Computed properties of V2MnCoSb2 (R3m)

The starting structure is that of TaRuSb (F-43m), with Ru replaced by equal parts of Mn and Co and Ta replaced by V in one ordered arrangement.

We optimised the atoms and lattice with plane-wave PBE, keeping the symmetry. We then ran the hybrid HSE06 on the result. For comparison we relaxed it with the machine-learned potential PET-OMat-S.

Computing times, on virtual CPUs of a shared Intel Xeon (Granite Rapids) server
Method | k-points | One run
PBE | 7×7×7 | 79 s on 1 CPU
r2SCAN | 7×7×7 | 68 s on 1 CPU
HSE06 | 4×4×4 | 3.3 min on 1 CPU
PET-OMat-S | n/a | under 1 s on 1 CPU
One run is the wall time to compute the 6-atom cell from scratch, at fixed geometry with those k-points, plus any analysis of its bands, orbitals and charges, which differs between methods.

The properties listed below are for a state with no moment on Co or Mn. The formation energy's elemental references include antiferromagnetic fcc Mn.

The crystal is trigonal (R3m). Its primitive cell in JSON:
{"lattice_angstrom": [[2.0679, 3.5817, 0.0], [-2.0679, 3.5817, 0.0], [0.0, -2.3878, 6.6451]], "species": ["V", "V", "Mn", "Co", "Sb", "Sb"], "fractional": [[0.9972, 0.9972, 0.9916], [0.5019, 0.5019, 0.5056], [0.8779, 0.8779, 0.6338], [0.3741, 0.3741, 0.1223], [0.2486, 0.2486, 0.7459], [0.7503, 0.7503, 0.2508]]}

Band gap (eV): PBE gives 0.17, HSE06 gives 1.12
Formation energy (eV/atom): PBE gives −0.183, PET-OMat-S gives −0.156
Volume per atom (Å³): PBE gives 16.41, PET-OMat-S gives 16.49
Bulk modulus (GPa): PET-OMat-S gives 119

The PBE gap is so narrow that the bands may be crossed or inverted.

At 0 K, PET-OMat-S finds no imaginary vibration in a supercell of 24 atoms.